Relaxed structures: Bi2Te3

Sheets with different numbers of (0001) layers were taken from layered Bi2Te3, stacked as in the bulk. Each sheet stands free in vacuum, and its atoms and in-plane lattice relaxed.

Bi2Te3 (R-3m), relaxed in PBE+D3(BJ) (Quantum ESPRESSO):
{"group": "R-3m", "cell": {"a": 4.385, "c": 30.126}, "sites": [["Bi", "6c", 0, 0, 0.4004], ["Te", "3a", 0, 0, 0], ["Te", "6c", 0, 0, 0.2087]]}

A sheet of Bi2Te3 (R-3m), 2 layers, relaxed in PBE+D3(BJ) (Quantum ESPRESSO):
10
Lattice="4.3597 0 0 -2.1798 3.7756 0 0 0 30.6001" pbc="T T F"
Te 2.18 1.259 6.461
Bi 0 2.517 8.196
Te 0 0 10.238
Bi 2.18 1.259 12.266
Te 0 2.517 14.018
Te 0 0 16.582
Bi 2.18 1.259 18.334
Te 0 2.517 20.362
Bi 0 0 22.405
Te 2.18 1.259 24.139

A sheet of Bi2Te3 (R-3m), 3 layers, relaxed in PBE+D3(BJ) (Quantum ESPRESSO):
15
Lattice="4.3664 0 0 -2.1832 3.7814 0 0 0 40.6863" pbc="T T F"
Te 2.183 1.26 6.453
Bi 0 2.521 8.184
Te 0 0 10.223
Bi 2.183 1.26 12.247
Te 0 2.521 13.997
Te 0 0 16.567
Bi 2.183 1.26 18.313
Te 0 2.521 20.343
Bi 0 0 22.374
Te 2.183 1.26 24.119
Te 0 2.521 26.69
Bi 0 0 28.439
Te 2.183 1.26 30.463
Bi 0 2.521 32.502
Te 0 0 34.233
